Relaxed structures: CaY2Au3

In CaY2Au3, one Au atom in 12 (14-fold site) was replaced by Ni or Pt. All runs used one cell of 24 atoms, in which the atoms and the lattice relaxed.

CaY2Au3 (P4/mmm), relaxed in PBEsol:
{"group": "P4/mmm", "cell": {"a": 3.554, "c": 10.753}, "sites": [["Au", "1d", 0.5, 0.5, 0.5], ["Au", "2h", 0.5, 0.5, 0.182], ["Ca", "1a", 0, 0, 0], ["Y", "2g", 0, 0, 0.3333]]}

CaY2Au3 (P4/mmm), relaxed in r2SCAN+rVV10:
{"group": "P4/mmm", "cell": {"a": 3.571, "c": 10.78}, "sites": [["Au", "1d", 0.5, 0.5, 0.5], ["Au", "2h", 0.5, 0.5, 0.1807], ["Ca", "1a", 0, 0, 0], ["Y", "2g", 0, 0, 0.333]]}

CaY2Au3 (P4/mmm), relaxed in HSE06:
{"group": "P4/mmm", "cell": {"a": 3.602, "c": 10.928}, "sites": [["Au", "1d", 0.5, 0.5, 0.5], ["Au", "2h", 0.5, 0.5, 0.1837], ["Ca", "1a", 0, 0, 0], ["Y", "2g", 0, 0, 0.3342]]}

CaY2Au3 (P4/mmm), relaxed in HISS:
{"group": "P4/mmm", "cell": {"a": 3.607, "c": 10.937}, "sites": [["Au", "1d", 0.5, 0.5, 0.5], ["Au", "2h", 0.5, 0.5, 0.1842], ["Ca", "1a", 0, 0, 0], ["Y", "2g", 0, 0, 0.3344]]}

Ni substituting for Au (14-fold site) in CaY2Au3 (P4/mmm), 1 in 12, relaxed in r2SCAN:
{"group": "I4/mmm", "cell": {"a": 7.167, "c": 21.496}, "sites": [["Au", "2a", 0, 0, 0], ["Au", "4c", 0, 0.5, 0], ["Au", "4e", 0, 0, 0.1572], ["Au", "4e", 0, 0, 0.3422], ["Au", "8g", 0, 0.5, 0.1592], ["Ca", "8f", 0.25, 0.25, 0.25], ["Ni", "2b", 0, 0, 0.5], ["Y", "16m", 0.2464, 0.2464, 0.4184]]}

Ni substituting for Au (14-fold site) in CaY2Au3 (P4/mmm), 1 in 12, relaxed in PBEsol:
{"group": "I4/mmm", "cell": {"a": 7.095, "c": 21.308}, "sites": [["Au", "2a", 0, 0, 0], ["Au", "4c", 0, 0.5, 0], ["Au", "4e", 0, 0, 0.157], ["Au", "4e", 0, 0, 0.3416], ["Au", "8g", 0, 0.5, 0.159], ["Ca", "8f", 0.25, 0.25, 0.25], ["Ni", "2b", 0, 0, 0.5], ["Y", "16m", 0.2462, 0.2462, 0.4184]]}

Ni substituting for Au (14-fold site) in CaY2Au3 (P4/mmm), 1 in 12, relaxed in r2SCAN+rVV10:
{"group": "I4/mmm", "cell": {"a": 7.129, "c": 21.38}, "sites": [["Au", "2a", 0, 0, 0], ["Au", "4c", 0, 0.5, 0], ["Au", "4e", 0, 0, 0.1576], ["Au", "4e", 0, 0, 0.3415], ["Au", "8g", 0, 0.5, 0.1596], ["Ca", "8f", 0.25, 0.25, 0.25], ["Ni", "2b", 0, 0, 0.5], ["Y", "16m", 0.2463, 0.2463, 0.4183]]}

Ni substituting for Au (14-fold site) in CaY2Au3 (P4/mmm), 1 in 12, relaxed in HSE06:
{"group": "I4/mmm", "cell": {"a": 7.196, "c": 21.641}, "sites": [["Au", "2a", 0, 0, 0], ["Au", "4c", 0, 0.5, 0], ["Au", "4e", 0, 0, 0.1561], ["Au", "4e", 0, 0, 0.3431], ["Au", "8g", 0, 0.5, 0.158], ["Ca", "8f", 0.25, 0.25, 0.25], ["Ni", "2b", 0, 0, 0.5], ["Y", "16m", 0.2464, 0.2464, 0.4188]]}

Pt substituting for Au (14-fold site) in CaY2Au3 (P4/mmm), 1 in 12, relaxed in r2SCAN:
{"group": "I4/mmm", "cell": {"a": 7.183, "c": 21.509}, "sites": [["Au", "2a", 0, 0, 0], ["Au", "4c", 0, 0.5, 0], ["Au", "4e", 0, 0, 0.1573], ["Au", "4e", 0, 0, 0.3397], ["Au", "8g", 0, 0.5, 0.1585], ["Ca", "8f", 0.25, 0.25, 0.25], ["Pt", "2b", 0, 0, 0.5], ["Y", "16m", 0.2467, 0.2467, 0.418]]}

Pt substituting for Au (14-fold site) in CaY2Au3 (P4/mmm), 1 in 12, relaxed in PBEsol:
{"group": "I4/mmm", "cell": {"a": 7.111, "c": 21.33}, "sites": [["Au", "2a", 0, 0, 0], ["Au", "4c", 0, 0.5, 0], ["Au", "4e", 0, 0, 0.1572], ["Au", "4e", 0, 0, 0.3397], ["Au", "8g", 0, 0.5, 0.1585], ["Ca", "8f", 0.25, 0.25, 0.25], ["Pt", "2b", 0, 0, 0.5], ["Y", "16m", 0.2468, 0.2468, 0.418]]}

Pt substituting for Au (14-fold site) in CaY2Au3 (P4/mmm), 1 in 12, relaxed in r2SCAN+rVV10:
{"group": "I4/mmm", "cell": {"a": 7.146, "c": 21.39}, "sites": [["Au", "2a", 0, 0, 0], ["Au", "4c", 0, 0.5, 0], ["Au", "4e", 0, 0, 0.1578], ["Au", "4e", 0, 0, 0.3393], ["Au", "8g", 0, 0.5, 0.159], ["Ca", "8f", 0.25, 0.25, 0.25], ["Pt", "2b", 0, 0, 0.5], ["Y", "16m", 0.2468, 0.2468, 0.4179]]}

Pt substituting for Au (14-fold site) in CaY2Au3 (P4/mmm), 1 in 12, relaxed in HSE06:
{"group": "I4/mmm", "cell": {"a": 7.209, "c": 21.657}, "sites": [["Au", "2a", 0, 0, 0], ["Au", "4c", 0, 0.5, 0], ["Au", "4e", 0, 0, 0.1562], ["Au", "4e", 0, 0, 0.3407], ["Au", "8g", 0, 0.5, 0.1575], ["Ca", "8f", 0.25, 0.25, 0.25], ["Pt", "2b", 0, 0, 0.5], ["Y", "16m", 0.2465, 0.2465, 0.4185]]}

Pt substituting for Au (14-fold site) in CaY2Au3 (P4/mmm), 1 in 12, relaxed in HISS:
{"group": "I4/mmm", "cell": {"a": 7.217, "c": 21.678}, "sites": [["Au", "2a", 0, 0, 0], ["Au", "4c", 0, 0.5, 0], ["Au", "4e", 0, 0, 0.1558], ["Au", "4e", 0, 0, 0.3411], ["Au", "8g", 0, 0.5, 0.1571], ["Ca", "8f", 0.25, 0.25, 0.25], ["Pt", "2b", 0, 0, 0.5], ["Y", "16m", 0.2465, 0.2465, 0.4186]]}
